Crystal record: LaScIr4 (F-43m)

The starting structure is that of ScIr2 (Fd-3m), with half of the Sc replaced by La in one ordered arrangement.

The geometry is from PBEsol (VASP, 500 eV cutoff) under symmetry constraints. Values from the machine-learned potential PET-OMat-S follow a separate relaxation.

Computing times, on virtual CPUs of a shared server
Method | k-points | One run
PBEsol (VASP) | 9×9×9 | 86 s on 2 CPUs
r2SCAN (VASP) | 9×9×9 | 3.6 min on 2 CPUs
PET-OMat-S | n/a | 1.1 s on 1 CPU
One run is the wall time to compute the 6-atom cell from scratch, at fixed geometry with those k-points, plus any analysis of its bands, orbitals and charges, which differs between methods.

The density of states is a broadened average over interpolated bands, and can be 20% or more from the value at the Fermi level itself.

{"space_group": "F-43m (No. 216)", "abc_angstrom": [7.503, 7.503, 7.503], "angles": [90, 90, 90], "sites": [["Sc", "4a", 0, 0, 0], ["La", "4c", 0.25, 0.25, 0.25], ["Ir", "16e", 0.1255, 0.1255, 0.6255]]}

Formation energy (eV/atom): PBEsol gives −0.653, PET-OMat-S gives −0.682
Volume per atom (Å³): PBEsol gives 17.60, PET-OMat-S gives 18.21
Bulk modulus (GPa): PET-OMat-S gives 188
Density of states at E_F (states/eV per atom): PBEsol gives 0.62

It has no band gap in PBEsol, and the states at the Fermi level are mainly Ir d.

At 0 K, PET-OMat-S finds no imaginary vibration in a supercell of 48 atoms.